Computed properties of CaZrPt2 (P4/mmm)

CaZrPt2 was derived from CaZrIr2 (P4/mmm) by replacing Ir by Pt.

Our DFT code relaxed the cell in r2SCAN, with our DFT code's soft PAW datasets, plane waves to 500 eV, Gaussian smearing of 0.1 eV. A copy was also relaxed with PBEsol (our DFT code).

Computing times, on virtual CPUs of a shared AMD EPYC server
Method | k-points | One run
r2SCAN (our DFT code) | 11×11×5 | 28 s on 1 CPU
PBEsol (our DFT code) | 11×11×5 | 15 s on 1 CPU
MS0 (VASP) | 11×11×5 | not given
r2SCAN+rVV10 (VASP) | 11×11×5 | not given
HSE06 (our DFT code) | 9×9×4 | 56 s on 2 CPUs
HSEsol (our DFT code) | 9×9×4 | 58 s on 2 CPUs
One run is the wall time to compute the 4-atom cell from scratch, at fixed geometry with those k-points, plus any analysis of its bands, orbitals and charges, which differs between methods.

The plasma energy is the unscreened one, from the bands' slopes on the Fermi surface, which was sampled on a fine grid of its own, and not on the k-mesh. It is not the plasmon's energy, which is shifted by transitions between bands. Among metals that have been measured, Drude fits to optical data mostly come within 10% of such values for simple and noble metals. They are up to about 40% lower for transition metals and their compounds, and lower still for strongly correlated ones. The mean over directions is a root mean square. Spin-orbit coupling can matter with Pt: in tests on metals with 5d elements, it lowered the plasma energy by 5% typically and 17% at most. The resistivity is only the part that phonons cause in a perfect, ordered crystal, by the Boltzmann equation with harmonic phonons and no thermal expansion. In tests, half of 74 compounds measured 1.1 to 2 times r2SCAN's value, or 1.2 to 2.1 times PBEsol's, in part from their defects. A quarter measured more, carbides often several times as much, and a few about a third less than was computed. Spin-orbit coupling is left out, and can matter with Pt: in tests with Ta, W, Re, Ir and Pt, leaving it out put the resistivity 4 to 36% low. The mean over directions is the inverse of the mean conductivity, and is near a polycrystal's value.

Tetragonal, P4/mmm (No. 123), with a = 3.366 Å, c = 7.170 Å
Ca 1a (0, 0, 0)
Zr 1b (0, 0, 1/2)
Pt 2h (1/2, 1/2, 0.293)

Property | Method and value
Formation energy (eV/atom) | r2SCAN gives −1.065, PBEsol gives −0.953
Volume per atom (Å³) | r2SCAN gives 20.31, PBEsol gives 19.84
Resistivity from phonons at 300 K (mean over directions), in μΩ cm | r2SCAN gives 18.6, PBEsol gives 18.8
Drude plasma energy (mean over directions), in eV | r2SCAN gives 5.18, PBEsol gives 5.07

It has no band gap in r2SCAN. It has none in HSE06 or HSEsol either.

At 0 K, r2SCAN finds no imaginary vibration in a supercell of 128 atoms.